Relaxed structures: CoGa

In CoGa, one Ga atom in 16 was replaced by Al or Ge. All runs used one cell of 32 atoms, in which the atoms and the lattice relaxed.

Al substituting for Ga in CoGa (Pm-3m), 1 in 16, spin-polarized, relaxed in PBE (GPAW):
{"group": "Fm-3m", "cell": {"a": 11.555}, "sites": [["Al", "4b", 0, 0, 0.5], ["Co", "32f", 0.1249, 0.1249, 0.1249], ["Co", "32f", 0.125, 0.125, 0.375], ["Ga", "4a", 0, 0, 0], ["Ga", "8c", 0.25, 0.25, 0.25], ["Ga", "24d", 0, 0.25, 0.25], ["Ga", "24e", 0, 0, 0.2513]]}

Ge substituting for Ga in CoGa (Pm-3m), 1 in 16, spin-polarized, relaxed in PBE (GPAW):
{"group": "Fm-3m", "cell": {"a": 11.57}, "sites": [["Co", "32f", 0.123, 0.123, 0.377], ["Co", "32f", 0.1256, 0.1256, 0.1256], ["Ga", "4a", 0, 0, 0], ["Ga", "8c", 0.25, 0.25, 0.25], ["Ga", "24d", 0, 0.25, 0.25], ["Ga", "24e", 0, 0, 0.2473], ["Ge", "4b", 0, 0, 0.5]]}
